Relaxed structures: Pt5Ni4Co

Shear strain was applied to Pt5Ni4Co between [110] and [001]. The strain is the decrease of the right angle between them, in hundredths of a radian. Only the atoms relaxed in the strained cells.

Pt5Ni4Co (P4/mmm), +1.8% shear strain between [110] and [001], spin-polarized, relaxed in PBEsol (VASP):
{"group": "C2/m", "cell": {"a": 3.781, "b": 3.78, "c": 17.968, "beta": 91.03}, "sites": [["Co", "2c", 0, 0, 0.5], ["Ni", "4i", 0, 0, 0.0997], ["Ni", "4i", 0.0003, 0, 0.7011], ["Pt", "2b", 0, 0.5, 0], ["Pt", "4i", 0.0001, 0.5, 0.1992], ["Pt", "4i", 0.0015, 0.5, 0.5999]]}

Pt5Ni4Co (P4/mmm), +3.6% shear strain between [110] and [001], spin-polarized, relaxed in PBEsol (VASP):
{"group": "C2/m", "cell": {"a": 3.781, "b": 3.78, "c": 17.971, "beta": 92.06}, "sites": [["Co", "2c", 0, 0, 0.5], ["Ni", "4i", 0.0001, 0, 0.0997], ["Ni", "4i", 0.0006, 0, 0.7011], ["Pt", "2b", 0, 0.5, 0], ["Pt", "4i", 0.0002, 0.5, 0.1991], ["Pt", "4i", 0.0031, 0.5, 0.5999]]}

Pt5Ni4Co (P4/mmm), +5.4% shear strain between [110] and [001], spin-polarized, relaxed in PBEsol (VASP):
{"group": "C2/m", "cell": {"a": 3.782, "b": 3.78, "c": 17.974, "beta": 93.09}, "sites": [["Co", "2c", 0, 0, 0.5], ["Ni", "4i", 0.0001, 0, 0.0997], ["Ni", "4i", 0.001, 0, 0.7011], ["Pt", "2b", 0, 0.5, 0], ["Pt", "4i", 0.0002, 0.5, 0.1991], ["Pt", "4i", 0.0046, 0.5, 0.5998]]}
